Relaxed structures: LiVS2

In LiVS2, every Li atom was replaced by Na or Cu. Each began in the structure of LiVS2, and the atoms and the lattice relaxed within its symmetry.

LiVS2 (P-3m1), spin-polarized, not the ground state, unstable to distortion according to a learned potential, relaxed in PBE (GPAW):
{"group": "P-3m1", "cell": {"a": 3.486, "c": 6.059}, "sites": [["Li", "1b", 0, 0, 0.5], ["S", "2d", "1/3", "2/3", 0.7705], ["V", "1a", 0, 0, 0]]}
